Relaxed structures: BaMoO3

The amount of N in BaMoO3 was varied, by putting it in place of one O atom in cells of 40, 20 and 10 atoms. In each cell the atoms and the lattice relaxed.

N substituting for O in BaMoO3 (Pm-3m), 4.17% N, relaxed in r2SCAN (VASP):
{"group": "P4/mmm", "cell": {"a": 8.088, "c": 8.073}, "sites": [["Ba", "4j", 0.2458, 0.2458, 0], ["Ba", "4k", 0.2521, 0.2521, 0.5], ["Mo", "2g", 0, 0, 0.2643], ["Mo", "2h", 0.5, 0.5, 0.2479], ["Mo", "4i", 0, 0.5, 0.2515], ["N", "1b", 0, 0, 0.5], ["O", "1a", 0, 0, 0], ["O", "1c", 0.5, 0.5, 0], ["O", "1d", 0.5, 0.5, 0.5], ["O", "2e", 0, 0.5, 0.5], ["O", "2f", 0, 0.5, 0], ["O", "8s", 0, 0.2515, 0.2515], ["O", "8t", 0.2502, 0.5, 0.2496]]}

N substituting for O in BaMoO3 (Pm-3m), 4.17% N, relaxed in PBEsol (VASP):
{"group": "P4/mmm", "cell": {"a": 8.026, "c": 8.016}, "sites": [["Ba", "4j", 0.2464, 0.2464, 0], ["Ba", "4k", 0.2515, 0.2515, 0.5], ["Mo", "2g", 0, 0, 0.2628], ["Mo", "2h", 0.5, 0.5, 0.2484], ["Mo", "4i", 0, 0.5, 0.2514], ["N", "1b", 0, 0, 0.5], ["O", "1a", 0, 0, 0], ["O", "1c", 0.5, 0.5, 0], ["O", "1d", 0.5, 0.5, 0.5], ["O", "2e", 0, 0.5, 0.5], ["O", "2f", 0, 0.5, 0], ["O", "8s", 0, 0.2513, 0.2508], ["O", "8t", 0.2501, 0.5, 0.2499]]}

N substituting for O in BaMoO3 (Pm-3m), 8.33% N, relaxed in r2SCAN (VASP):
{"group": "I4/mmm", "cell": {"a": 8.082, "c": 8.09}, "sites": [["Ba", "8h", 0.2441, 0.2441, 0.5], ["Mo", "4d", 0, 0.5, 0.25], ["Mo", "4e", 0, 0, 0.2342], ["N", "2a", 0, 0, 0], ["O", "2b", 0, 0, 0.5], ["O", "4c", 0, 0.5, 0], ["O", "16n", 0, 0.2512, 0.2482]]}

N substituting for O in BaMoO3 (Pm-3m), 8.33% N, relaxed in PBEsol (VASP):
{"group": "I4/mmm", "cell": {"a": 8.02, "c": 8.032}, "sites": [["Ba", "8h", 0.2452, 0.2452, 0.5], ["Mo", "4d", 0, 0.5, 0.25], ["Mo", "4e", 0, 0, 0.2361], ["N", "2a", 0, 0, 0], ["O", "2b", 0, 0, 0.5], ["O", "4c", 0, 0.5, 0], ["O", "16n", 0, 0.251, 0.2487]]}

N substituting for O in BaMoO3 (Pm-3m), 16.7% N, relaxed in r2SCAN (VASP):
{"group": "I4/mmm", "cell": {"a": 5.724, "c": 8.057}, "sites": [["Ba", "4c", 0, 0.5, 0], ["Mo", "4e", 0, 0, 0.2389], ["N", "2a", 0, 0, 0], ["O", "2b", 0, 0, 0.5], ["O", "8f", 0.25, 0.25, 0.25]]}

N substituting for O in BaMoO3 (Pm-3m), 16.7% N, relaxed in PBEsol (VASP):
{"group": "I4/mmm", "cell": {"a": 5.675, "c": 8.015}, "sites": [["Ba", "4c", 0, 0.5, 0], ["Mo", "4e", 0, 0, 0.2397], ["N", "2a", 0, 0, 0], ["O", "2b", 0, 0, 0.5], ["O", "8f", 0.25, 0.25, 0.25]]}

N substituting for O in BaMoO3 (Pm-3m), 16.7% N, relaxed in LDA (GPAW):
{"group": "I4/mmm", "cell": {"a": 5.627, "c": 7.952}, "sites": [["Ba", "4c", 0, 0.5, 0], ["Mo", "4e", 0, 0, 0.2397], ["N", "2a", 0, 0, 0], ["O", "2b", 0, 0, 0.5], ["O", "8f", 0.25, 0.25, 0.25]]}
